Relaxed structures: AgZn2GaSe4

In AgZn2GaSe4, one Ga atom in 4 was replaced by Sn or Pb. All runs used one cell of 32 atoms, in which the atoms and the lattice relaxed.

AgZn2GaSe4 (I-42m), relaxed in r2SCAN+rVV10:
{"group": "I-42m", "cell": {"a": 5.799, "c": 11.143}, "sites": [["Ag", "2a", 0, 0, 0], ["Ga", "2b", 0, 0, 0.5], ["Se", "8i", 0.2351, 0.2351, 0.3707], ["Zn", "4d", 0, 0.5, 0.25]]}

Sn substituting for Ga in AgZn2GaSe4 (I-42m), 1 in 4, relaxed in r2SCAN:
{"group": "I-4m2", "cell": {"a": 8.253, "c": 22.882}, "sites": [["Ag", "4e", 0, 0, 0.2432], ["Ag", "4f", 0, 0.5, 0.0036], ["Ga", "2b", 0, 0, 0.5], ["Ga", "2c", 0, 0.5, 0.25], ["Ga", "2d", 0, 0.5, 0.75], ["Se", "8i", 0, 0.2326, 0.4348], ["Se", "8i", 0, 0.2575, 0.9284], ["Se", "8i", 0, 0.2584, 0.6899], ["Se", "8i", 0, 0.2701, 0.184], ["Sn", "2a", 0, 0, 0], ["Zn", "16j", 0.2435, 0.2457, 0.6279]]}

Sn substituting for Ga in AgZn2GaSe4 (I-42m), 1 in 4, relaxed in PBEsol:
{"group": "I-4m2", "cell": {"a": 8.18, "c": 22.804}, "sites": [["Ag", "4e", 0, 0, 0.2438], ["Ag", "4f", 0, 0.5, 0.0036], ["Ga", "2b", 0, 0, 0.5], ["Ga", "2c", 0, 0.5, 0.25], ["Ga", "2d", 0, 0.5, 0.75], ["Se", "8i", 0, 0.2356, 0.4349], ["Se", "8i", 0, 0.2558, 0.6899], ["Se", "8i", 0, 0.2604, 0.929], ["Se", "8i", 0, 0.2669, 0.1842], ["Sn", "2a", 0, 0, 0], ["Zn", "16j", 0.2438, 0.2458, 0.6277]]}

Sn substituting for Ga in AgZn2GaSe4 (I-42m), 1 in 4, relaxed in r2SCAN+rVV10:
{"group": "I-4m2", "cell": {"a": 8.212, "c": 22.769}, "sites": [["Ag", "4e", 0, 0, 0.2427], ["Ag", "4f", 0, 0.5, 0.004], ["Ga", "2b", 0, 0, 0.5], ["Ga", "2c", 0, 0.5, 0.25], ["Ga", "2d", 0, 0.5, 0.75], ["Se", "8i", 0, 0.2328, 0.4348], ["Se", "8i", 0, 0.2576, 0.6901], ["Se", "8i", 0, 0.2584, 0.9284], ["Se", "8i", 0, 0.2701, 0.1838], ["Sn", "2a", 0, 0, 0], ["Zn", "16j", 0.2432, 0.2456, 0.6279]]}

Pb substituting for Ga in AgZn2GaSe4 (I-42m), 1 in 4, relaxed in r2SCAN:
{"group": "I-4m2", "cell": {"a": 8.254, "c": 22.992}, "sites": [["Ag", "4e", 0, 0, 0.2412], ["Ag", "4f", 0, 0.5, 0.0047], ["Ga", "2b", 0, 0, 0.5], ["Ga", "2c", 0, 0.5, 0.25], ["Ga", "2d", 0, 0.5, 0.75], ["Pb", "2a", 0, 0, 0], ["Se", "8i", 0, 0.2319, 0.4345], ["Se", "8i", 0, 0.2564, 0.6912], ["Se", "8i", 0, 0.2658, 0.9263], ["Se", "8i", 0, 0.2715, 0.1836], ["Zn", "16j", 0.2418, 0.2453, 0.6285]]}

Pb substituting for Ga in AgZn2GaSe4 (I-42m), 1 in 4, relaxed in PBEsol:
{"group": "I-4m2", "cell": {"a": 8.182, "c": 22.914}, "sites": [["Ag", "4e", 0, 0, 0.242], ["Ag", "4f", 0, 0.5, 0.0047], ["Ga", "2b", 0, 0, 0.5], ["Ga", "2c", 0, 0.5, 0.25], ["Ga", "2d", 0, 0.5, 0.75], ["Pb", "2a", 0, 0, 0], ["Se", "8i", 0, 0.2348, 0.4346], ["Se", "8i", 0, 0.2539, 0.6911], ["Se", "8i", 0, 0.2682, 0.1837], ["Se", "8i", 0, 0.2685, 0.9271], ["Zn", "16j", 0.2421, 0.2455, 0.6283]]}

Pb substituting for Ga in AgZn2GaSe4 (I-42m), 1 in 4, relaxed in r2SCAN+rVV10:
{"group": "I-4m2", "cell": {"a": 8.212, "c": 22.874}, "sites": [["Ag", "4e", 0, 0, 0.2408], ["Ag", "4f", 0, 0.5, 0.0051], ["Ga", "2b", 0, 0, 0.5], ["Ga", "2c", 0, 0.5, 0.25], ["Ga", "2d", 0, 0.5, 0.75], ["Pb", "2a", 0, 0, 0], ["Se", "8i", 0, 0.2321, 0.4345], ["Se", "8i", 0, 0.2555, 0.6913], ["Se", "8i", 0, 0.2666, 0.9264], ["Se", "8i", 0, 0.2713, 0.1834], ["Zn", "16j", 0.2416, 0.2452, 0.6285]]}
